Relaxed structures: ZrIr3B4

In ZrIr3B4, one B atom in 16 (6-fold site) was replaced by C or O. All runs used one cell of 32 atoms, in which the atoms and the lattice relaxed.

ZrIr3B4 (P63/m), relaxed in r2SCAN:
{"group": "P6_3/m", "cell": {"a": 7.586, "c": 3.527}, "sites": [["B", "2b", 0, 0, 0], ["B", "6h", 0.0508, 0.6034, 0.75], ["Ir", "6h", 0.0739, 0.331, 0.75], ["Zr", "2c", "1/3", "2/3", 0.25]]}

ZrIr3B4 (P63/m), relaxed in PBEsol:
{"group": "P6_3/m", "cell": {"a": 7.53, "c": 3.524}, "sites": [["B", "2b", 0, 0, 0], ["B", "6h", 0.0505, 0.6029, 0.75], ["Ir", "6h", 0.0719, 0.3283, 0.75], ["Zr", "2c", "1/3", "2/3", 0.25]]}

ZrIr3B4 (P63/m), relaxed in r2SCAN+D3(BJ):
{"group": "P6_3/m", "cell": {"a": 7.554, "c": 3.516}, "sites": [["B", "2b", 0, 0, 0], ["B", "6h", 0.0506, 0.603, 0.75], ["Ir", "6h", 0.0737, 0.3302, 0.75], ["Zr", "2c", "1/3", "2/3", 0.25]]}

ZrIr3B4 (P63/m), relaxed in HSE06:
{"group": "P6_3/m", "cell": {"a": 7.566, "c": 3.499}, "sites": [["B", "2b", 0, 0, 0], ["B", "6h", 0.0517, 0.6041, 0.75], ["Ir", "6h", 0.0735, 0.3309, 0.75], ["Zr", "2c", "1/3", "2/3", 0.25]]}

C substituting for B (6-fold site) in ZrIr3B4 (P63/m), 1 in 16, relaxed in r2SCAN:
32
Lattice="0 0 -7.0718 3.7951 -6.5395 0 -3.8091 -6.5476 0" pbc="T T T"
B -0.012 -0.026 -7.061
B 1.253 -10.177 -6.26
Ir -0.725 -10.937 -6.196
B -1.913 -9.135 -6.188
Ir 2.234 -8.255 -6.157
Ir -1.562 -7.025 -6.171
B 0.589 -6.877 -6.177
Zr -0.01 -4.359 -6.191
B -0.003 -13.036 -5.288
Zr 0.021 -8.739 -4.42
B -0.601 -6.196 -4.42
Ir 1.563 -6.06 -4.42
Ir -2.231 -4.767 -4.42
B 1.919 -3.956 -4.42
C -1.216 -2.873 -4.42
Ir 0.72 -2.176 -4.42
B -0.003 -13.036 -3.552
B -1.913 -9.135 -2.652
Ir 2.234 -8.255 -2.683
Ir -1.562 -7.025 -2.668
B 0.589 -6.877 -2.662
Ir -0.725 -10.937 -2.644
B 1.253 -10.177 -2.58
Zr -0.01 -4.359 -2.649
B -0.012 -0.026 -1.778
Zr -0.024 -8.718 -0.884
B -0.61 -6.218 -0.884
Ir 1.558 -6.1 -0.884
Ir -2.273 -4.882 -0.884
B 1.892 -3.969 -0.884
B -1.33 -2.924 -0.884
Ir 0.688 -2.163 -0.884

C substituting for B (6-fold site) in ZrIr3B4 (P63/m), 1 in 16, relaxed in PBEsol:
32
Lattice="0 0 -7.0626 3.7648 -6.4938 0 -3.7738 -6.499 0" pbc="T T T"
B -0.011 -0.024 -7.052
Ir -0.719 -10.871 -6.187
B 1.255 -10.1 -6.248
B -1.895 -9.073 -6.181
Ir -1.562 -6.961 -6.164
B 0.583 -6.825 -6.172
Zr -0.007 -4.328 -6.182
Ir 2.241 -8.191 -6.148
B 0.006 -12.946 -5.282
Zr 0.021 -8.674 -4.414
B -0.59 -6.155 -4.414
Ir 1.565 -6.031 -4.414
Ir -2.227 -4.738 -4.414
B 1.903 -3.922 -4.414
C -1.226 -2.857 -4.414
Ir 0.71 -2.143 -4.414
B 0.006 -12.946 -3.546
Ir 2.241 -8.191 -2.681
Ir -1.562 -6.961 -2.664
B 0.583 -6.825 -2.656
Ir -0.719 -10.871 -2.641
B 1.255 -10.1 -2.581
B -1.895 -9.073 -2.647
Zr -0.007 -4.328 -2.646
B -0.011 -0.024 -1.776
Zr -0.019 -8.656 -0.883
B -0.596 -6.177 -0.883
Ir 1.561 -6.065 -0.883
Ir -2.269 -4.853 -0.883
B 1.879 -3.934 -0.883
B -1.322 -2.909 -0.883
Ir 0.685 -2.133 -0.883

C substituting for B (6-fold site) in ZrIr3B4 (P63/m), 1 in 16, relaxed in r2SCAN+D3(BJ):
32
Lattice="0 0 -7.0518 3.778 -6.511 0 -3.7902 -6.518 0" pbc="T T T"
B -0.012 -0.028 -7.041
Ir -0.719 -10.893 -6.179
B 1.252 -10.13 -6.243
B -1.903 -9.098 -6.171
Ir -1.56 -6.992 -6.154
B 0.584 -6.844 -6.16
Zr -0.009 -4.339 -6.173
Ir 2.23 -8.214 -6.14
B -0.001 -12.979 -5.273
Zr 0.023 -8.7 -4.407
B -0.595 -6.17 -4.407
Ir 1.562 -6.035 -4.407
Ir -2.226 -4.75 -4.407
B 1.911 -3.934 -4.407
C -1.216 -2.862 -4.407
Ir 0.716 -2.16 -4.407
B -0.001 -12.979 -3.542
Ir 2.23 -8.214 -2.675
Ir -1.56 -6.992 -2.661
B 0.584 -6.844 -2.654
Ir -0.719 -10.893 -2.636
B 1.252 -10.13 -2.572
B -1.903 -9.098 -2.644
Zr -0.009 -4.339 -2.641
B -0.012 -0.028 -1.773
Zr -0.023 -8.679 -0.881
B -0.602 -6.192 -0.881
Ir 1.557 -6.074 -0.881
Ir -2.266 -4.865 -0.881
B 1.883 -3.947 -0.881
B -1.327 -2.914 -0.881
Ir 0.682 -2.148 -0.881

C substituting for B (6-fold site) in ZrIr3B4 (P63/m), 1 in 16, relaxed in HSE06:
32
Lattice="0 0 -7.0171 3.7844 -6.5184 0 -3.8001 -6.5275 0" pbc="T T T"
B -0.014 -0.027 -7.007
B 1.243 -10.141 -6.203
Ir -0.726 -10.904 -6.149
B -1.903 -9.101 -6.137
Ir 2.228 -8.23 -6.105
Ir -1.556 -7.001 -6.124
B 0.589 -6.861 -6.127
Zr -0.01 -4.343 -6.143
B -0.006 -12.997 -5.244
Zr 0.018 -8.713 -4.386
B -0.601 -6.171 -4.386
Ir 1.555 -6.04 -4.386
Ir -2.224 -4.753 -4.386
B 1.909 -3.948 -4.386
C -1.214 -2.871 -4.386
Ir 0.713 -2.174 -4.386
B -0.006 -12.997 -3.527
Ir 2.228 -8.23 -2.667
Ir -0.726 -10.904 -2.622
B 1.243 -10.141 -2.568
B -1.903 -9.101 -2.634
Ir -1.556 -7.001 -2.647
B 0.589 -6.861 -2.644
Zr -0.01 -4.343 -2.629
B -0.014 -0.027 -1.765
Zr -0.023 -8.69 -0.877
B -0.616 -6.189 -0.877
Ir 1.553 -6.089 -0.877
Ir -2.27 -4.856 -0.877
B 1.885 -3.966 -0.877
B -1.316 -2.907 -0.877
Ir 0.693 -2.156 -0.877

O substituting for B (6-fold site) in ZrIr3B4 (P63/m), 1 in 16, relaxed in r2SCAN:
32
Lattice="0 0 -7.1533 3.7924 -6.5232 0 -3.8132 -6.5353 0" pbc="T T T"
Ir -0.755 -10.891 -6.265
B 1.215 -10.091 -6.297
B -1.926 -9.088 -6.252
Ir 2.255 -8.136 -6.29
Ir -1.575 -6.962 -6.27
B 0.571 -6.819 -6.256
Zr -0.046 -4.255 -6.267
B 3.76 -6.557 -5.399
Zr 0.099 -8.749 -4.471
B -0.606 -6.331 -4.471
Ir 1.536 -6.04 -4.471
Ir -2.504 -4.976 -4.471
O -0.81 -3.907 -4.471
B 1.914 -3.872 -4.471
Ir 0.833 -1.981 -4.471
B 3.76 -6.557 -3.543
Ir -0.755 -10.891 -2.676
B -1.926 -9.088 -2.69
Ir 2.255 -8.136 -2.652
Ir -1.575 -6.962 -2.671
B 0.571 -6.819 -2.685
Zr -0.046 -4.255 -2.675
B 1.215 -10.091 -2.644
B 3.779 -6.505 -1.755
Zr -0.029 -8.659 -0.894
B -0.598 -6.136 -0.894
Ir 1.536 -6.002 -0.894
Ir -2.281 -4.817 -0.894
B 1.878 -3.897 -0.894
B -1.345 -2.831 -0.894
Ir 0.696 -2.107 -0.894
B 3.779 -6.505 -0.033

O substituting for B (6-fold site) in ZrIr3B4 (P63/m), 1 in 16, relaxed in PBEsol:
32
Lattice="0 0 -7.1441 3.7573 -6.4757 0 -3.7833 -6.4909 0" pbc="T T T"
Ir -0.752 -10.835 -6.256
B 1.211 -10.019 -6.275
Ir 2.245 -8.075 -6.279
Ir -1.584 -6.91 -6.267
B 0.557 -6.769 -6.251
Zr -0.049 -4.235 -6.267
B -1.916 -9.033 -6.245
B 3.719 -6.502 -5.388
Zr 0.077 -8.673 -4.465
B -0.615 -6.266 -4.465
Ir 1.529 -6.003 -4.465
Ir -2.465 -4.928 -4.465
O -0.779 -3.837 -4.465
B 1.9 -3.844 -4.465
Ir 0.812 -1.97 -4.465
B 3.719 -6.502 -3.542
Ir -0.752 -10.835 -2.674
B 1.211 -10.019 -2.655
B -1.916 -9.033 -2.685
Ir 2.245 -8.075 -2.651
Ir -1.584 -6.91 -2.664
B 0.557 -6.769 -2.68
Zr -0.049 -4.235 -2.663
B 3.745 -6.456 -1.758
Zr -0.031 -8.606 -0.893
B -0.594 -6.103 -0.893
Ir 1.537 -5.978 -0.893
Ir -2.282 -4.79 -0.893
B 1.867 -3.87 -0.893
B -1.338 -2.818 -0.893
Ir 0.695 -2.082 -0.893
B 3.745 -6.456 -0.028

O substituting for B (6-fold site) in ZrIr3B4 (P63/m), 1 in 16, relaxed in r2SCAN+D3(BJ):
32
Lattice="0 0 -7.1292 3.7737 -6.4959 0 -3.7988 -6.5106 0" pbc="T T T"
B 1.211 -10.05 -6.273
Ir 2.245 -8.102 -6.266
Ir -1.576 -6.936 -6.251
Ir -0.753 -10.854 -6.244
B -1.922 -9.057 -6.23
B 0.563 -6.791 -6.235
Zr -0.046 -4.241 -6.249
B 3.738 -6.525 -5.38
Zr 0.092 -8.711 -4.456
B -0.606 -6.301 -4.456
Ir 1.531 -6.014 -4.456
Ir -2.488 -4.954 -4.456
O -0.801 -3.878 -4.456
B 1.904 -3.853 -4.456
Ir 0.819 -1.973 -4.456
B 3.738 -6.525 -3.532
Ir -0.753 -10.854 -2.668
B -1.922 -9.057 -2.682
Ir -1.576 -6.936 -2.661
B 0.563 -6.791 -2.676
Zr -0.046 -4.241 -2.662
B 1.211 -10.05 -2.639
Ir 2.245 -8.102 -2.645
B 3.761 -6.477 -1.751
Zr -0.032 -8.627 -0.891
B -0.596 -6.116 -0.891
Ir 1.533 -5.981 -0.891
Ir -2.277 -4.802 -0.891
B 1.872 -3.88 -0.891
B -1.342 -2.823 -0.891
Ir 0.692 -2.096 -0.891
B 3.761 -6.477 -0.032

O substituting for B (6-fold site) in ZrIr3B4 (P63/m), 1 in 16, relaxed in HSE06:
32
Lattice="0 0 -7.1027 3.783 -6.5028 0 -3.8013 -6.5135 0" pbc="T T T"
Ir -0.755 -10.854 -6.224
B 1.209 -10.056 -6.248
B -1.915 -9.054 -6.209
Ir 2.26 -8.109 -6.24
Ir -1.566 -6.933 -6.225
B 0.574 -6.798 -6.213
Zr -0.043 -4.238 -6.22
B 3.755 -6.547 -5.361
Zr 0.096 -8.721 -4.439
B -0.598 -6.306 -4.439
Ir 1.534 -6.021 -4.439
Ir -2.518 -4.962 -4.439
O -0.825 -3.952 -4.439
B 1.901 -3.859 -4.439
Ir 0.835 -1.969 -4.439
B 3.755 -6.547 -3.517
Ir -0.755 -10.854 -2.654
B -1.915 -9.054 -2.67
Ir -1.566 -6.933 -2.653
B 0.574 -6.798 -2.666
Zr -0.043 -4.238 -2.658
B 1.209 -10.056 -2.63
Ir 2.26 -8.109 -2.639
B 3.769 -6.483 -1.741
Zr -0.022 -8.627 -0.888
B -0.594 -6.11 -0.888
Ir 1.533 -5.981 -0.888
Ir -2.277 -4.798 -0.888
B 1.87 -3.88 -0.888
B -1.335 -2.816 -0.888
Ir 0.699 -2.093 -0.888
B 3.769 -6.483 -0.034
